Computed properties of Nb6VPt (Pm-3)

The starting structure is a calculated one from the Alexandria database (agm003763577).

How was it computed?
The geometry is from r2SCAN (our DFT code, 500 eV cutoff) under symmetry constraints. Values from PBEsol (our DFT code) follow a separate relaxation.

Computing times, on virtual CPUs of a shared AMD EPYC server
Method | k-points | One run
r2SCAN (our DFT code) | 8×8×8 | 38 s on 1 CPU
PBEsol (our DFT code) | 8×8×8 | 29 s on 1 CPU
LAK (VASP) | 8×8×8 | not given
HSE06 (our DFT code) | 7×7×7 | 54 s on 8 CPUs
One run is the wall time to compute the 8-atom cell from scratch, at fixed geometry with those k-points, plus any analysis of its bands, orbitals and charges, which differs between methods.

The resistivity is only the part that phonons cause in a perfect, ordered crystal, by the Boltzmann equation with harmonic phonons and no thermal expansion. In tests, half of 74 compounds measured 1.1 to 2 times r2SCAN's value, or 1.2 to 2.1 times PBEsol's, in part from their defects. A quarter measured more, carbides often several times as much, and a few about a third less than was computed. Spin-orbit coupling is left out, and can matter with Pt: in tests with Ta, W, Re, Ir and Pt, leaving it out put the resistivity 4 to 36% low. With a mean free path under about 3 nm a real metal's resistivity begins to saturate. That is left out, and may be why PBEsol puts titanium's and vanadium's about 25% high. Vanadium's is 60% high in r2SCAN, which makes its coupling too strong.

Where are the atoms?
The crystal is cubic (Pm-3). Its primitive cell in JSON:
{"lattice_angstrom": [[5.1681, 0.0, 0.0], [0.0, 5.1681, 0.0], [0.0, 0.0, 5.1681]], "species": ["V", "Nb", "Nb", "Nb", "Nb", "Nb", "Nb", "Pt"], "fractional": [[0.0, 0.0, 0.0], [0.248, 0.0, 0.5], [0.752, 0.0, 0.5], [0.5, 0.248, 0.0], [0.5, 0.752, 0.0], [0.0, 0.5, 0.248], [0.0, 0.5, 0.752], [0.5, 0.5, 0.5]]}

What does the calculation predict?
Property | Method and value
Formation energy (eV/atom) | r2SCAN gives −0.234, PBEsol gives −0.202
Volume per atom (Å³) | r2SCAN gives 17.25, PBEsol gives 16.84
Resistivity from phonons at 300 K (mean over directions), in μΩ cm | PBEsol gives 90.5
Bulk modulus (GPa) | PBEsol gives 206

It has no band gap in r2SCAN, and the states at the Fermi level are mainly Nb d and V d. It has none in HSE06 either.

What is known of its stability?
At 0 K, r2SCAN finds no imaginary vibration in a supercell of 64 atoms.